Relaxed structures: Pd2CuAl3

Films of Pd2CuAl3 with (11-20) faces were cut to different thicknesses. Each has the bulk's composition, and bare surfaces. Indices refer to the conventional cell of the ordered crystal (P-3m1). On the cubic axes of the simpler crystal in which Cu and Pd aren't told apart, (11-20) is of the type {110}. The in-plane lattice was held at the bulk's, and all atoms relaxed.

The (11-20) surface of Pd2CuAl3 (P-3m1), 4.3 Å film, relaxed in r2SCAN (VASP):
12
Lattice="5.2419 0 0 0 7.3969 0 0 0 15.1308" pbc="T T F"
Al 4.341 1.24 6.515
Pd 1.687 1.271 6.488
Pd 3.555 6.126 6.488
Al 0.901 6.157 6.515
Cu 0 3.698 6.551
Al 2.621 3.698 6.592
Al 2.621 0 8.539
Cu 0 0 8.58
Pd 3.555 2.427 8.643
Al 0.901 2.459 8.616
Al 4.341 4.938 8.616
Pd 1.687 4.97 8.643

The (11-20) surface of Pd2CuAl3 (P-3m1), 4.3 Å film, relaxed in PBEsol (VASP):
12
Lattice="5.2314 0 0 0 7.3816 0 0 0 15.1308" pbc="T T F"
Al 4.333 1.229 6.491
Pd 1.685 1.269 6.513
Pd 3.546 6.112 6.513
Al 0.899 6.152 6.491
Cu 0 3.691 6.562
Al 2.616 3.691 6.567
Cu 0 0 8.569
Al 2.616 0 8.564
Pd 3.546 2.422 8.618
Al 0.899 2.461 8.64
Al 4.333 4.92 8.64
Pd 1.685 4.96 8.618

The (11-20) surface of Pd2CuAl3 (P-3m1), 6.4 Å film, relaxed in r2SCAN (VASP):
18
Lattice="5.2419 0 0 0 7.3969 0 0 0 17.2617" pbc="T T F"
Al 2.621 3.698 6.435
Al 4.367 1.216 6.473
Al 0.875 6.181 6.473
Pd 1.712 1.272 6.587
Cu 0 3.698 6.554
Pd 3.53 6.125 6.587
Cu 0 0 8.631
Al 2.621 0 8.631
Al 0.837 2.451 8.631
Pd 3.498 2.507 8.631
Pd 1.744 4.89 8.631
Al 4.405 4.946 8.631
Pd 1.712 1.272 10.675
Cu 0 3.698 10.708
Pd 3.53 6.125 10.675
Al 4.367 1.216 10.788
Al 2.621 3.698 10.827
Al 0.875 6.181 10.788

The (11-20) surface of Pd2CuAl3 (P-3m1), 6.4 Å film, relaxed in PBEsol (VASP):
18
Lattice="5.2314 0 0 0 7.3816 0 0 0 17.2617" pbc="T T F"
Al 2.616 3.691 6.428
Al 4.352 1.214 6.464
Al 0.879 6.167 6.464
Pd 1.707 1.268 6.597
Cu 0 3.691 6.553
Pd 3.524 6.114 6.597
Cu 0 0 8.631
Al 2.616 0 8.631
Al 0.829 2.452 8.631
Pd 3.481 2.5 8.631
Pd 1.75 4.882 8.631
Al 4.402 4.929 8.631
Pd 1.707 1.268 10.665
Cu 0 3.691 10.708
Pd 3.524 6.114 10.665
Al 4.352 1.214 10.798
Al 2.616 3.691 10.833
Al 0.879 6.167 10.798

The (11-20) surface of Pd2CuAl3 (P-3m1), 8.5 Å film, relaxed in r2SCAN (VASP):
24
Lattice="5.2419 0 0 0 7.3969 0 0 0 19.3925" pbc="T T F"
Al 4.362 1.226 6.481
Al 2.621 3.698 6.459
Al 0.88 6.171 6.481
Pd 1.705 1.283 6.567
Cu 0 3.698 6.556
Pd 3.537 6.114 6.567
Al 2.621 0 8.546
Cu 0 0 8.642
Al 0.838 2.462 8.608
Al 4.404 4.935 8.608
Pd 3.493 2.499 8.704
Pd 1.748 4.898 8.704
Pd 1.748 1.199 10.688
Pd 3.493 6.198 10.688
Al 4.404 1.236 10.784
Cu 0 3.698 10.75
Al 2.621 3.698 10.846
Al 0.838 6.161 10.784
Cu 0 0 12.836
Pd 3.537 2.416 12.825
Pd 1.705 4.981 12.825
Al 2.621 0 12.933
Al 0.88 2.473 12.912
Al 4.362 4.924 12.912

The (11-20) surface of Pd2CuAl3 (P-3m1), 8.5 Å film, relaxed in PBEsol (VASP):
24
Lattice="5.2314 0 0 0 7.3816 0 0 0 19.3925" pbc="T T F"
Al 4.347 1.223 6.469
Al 2.616 3.691 6.451
Al 0.885 6.159 6.469
Pd 1.699 1.28 6.581
Cu 0 3.691 6.56
Pd 3.533 6.102 6.581
Cu 0 0 8.629
Al 2.616 0 8.556
Al 0.832 2.46 8.619
Al 4.399 4.921 8.619
Pd 3.478 2.493 8.7
Pd 1.754 4.889 8.7
Pd 1.754 1.198 10.693
Pd 3.478 6.184 10.693
Al 4.399 1.23 10.773
Cu 0 3.691 10.764
Al 2.616 3.691 10.837
Al 0.832 6.151 10.773
Cu 0 0 12.833
Pd 3.533 2.411 12.811
Pd 1.699 4.971 12.811
Al 2.616 0 12.941
Al 0.885 2.468 12.924
Al 4.347 4.914 12.924
